Triclinic MnSe5F from first principles

This crystal was derived from MnS5F (P1) by replacing S by Se.

VASP relaxed the cell in rev-vdW-DF2, with PBE PAW potentials (F, Mn_pv, Se), a 520 eV cutoff, Gaussian smearing of 0.1 eV. That geometry also served for the hybrid HSE06 (VASP) and r2SCAN+rVV10 (VASP).

Computing times, on virtual CPUs of a shared AMD EPYC server
Method | k-points | One run
rev-vdW-DF2 (VASP) | 10×9×5 | not given
r2SCAN+rVV10 (VASP) | 10×9×5 | not given
HSE06 (VASP) | 8×8×4 | not given
PBEsol+DMFT (w2dynamics) | 8×8×4 | 11 min on 8 CPUs
One run is the wall time to compute the 7-atom cell from scratch, at fixed geometry with those k-points, plus any analysis of its bands, orbitals and charges, which differs between methods. HSE06 (VASP) takes its exact exchange from every second k-point along each axis. DMFT's k-points and times are for primitive cells, which can have fewer atoms, and one run covers its bands and all the iterations of its loop.

The relaxed crystal lies within 0.1 Å of the higher symmetry C2. In a test of crystals so near a higher symmetry, about one in twenty had stopped over 1 meV per atom short of its minimum. The formation energy's elemental references include antiferromagnetic fcc Mn. HSE06 tends to make a metal's bands too wide and its moments too large, so a GGA is often nearer to measurement. The density of states is a broadened average over interpolated bands, and can be 20% or more from the value at the Fermi level itself. The spins were started parallel, and another order may lie lower.

The crystal is triclinic (P1). Its primitive cell in POSCAR format:
MnSe5F
1.0
4.229 0.2717 -0.0284
-1.6349 4.786 -0.2462
-1.2991 -2.1491 8.1228
F Se Mn
1 5 1
Direct
0.5547 0.1016 0.041
0.1347 0.3526 0.8043
0.2923 0.8386 0.5241
0.4156 0.4653 0.3376
0.7335 0.6103 0.8049
0.9828 0.0198 0.3342
0.0501 0.0978 0.0325

Property | Method and value
Formation energy (eV/atom) | rev-vdW-DF2 gives −0.360
Spin moment per atom (μB) | rev-vdW-DF2 gives 0.68, HSE06 gives 0.71, r2SCAN+rVV10 gives 0.69
Volume per atom (Å³) | rev-vdW-DF2 gives 23.66
Density of states at E_F (states/eV per atom) | rev-vdW-DF2 gives 0.24, HSE06 gives 0.12, r2SCAN+rVV10 gives 0.17

It has no band gap in rev-vdW-DF2, and the states at the Fermi level are mainly Se p and Mn d. It has none in HSE06 either. Dynamical mean-field theory (PBEsol+DMFT in w2dynamics; U = 6.8 eV and J = 0.76 eV on Mn d; a static U of 12 eV on F p and 3 eV on Se p) describes the paramagnet at 600 K. Such results depend on U and J, and some true Mott insulators stay metals. The paramagnet is a metal whose carriers scatter off the localised d electrons of Mn, so no mass enhancement is given. It has unscreened d moments of up to 4.6 μB.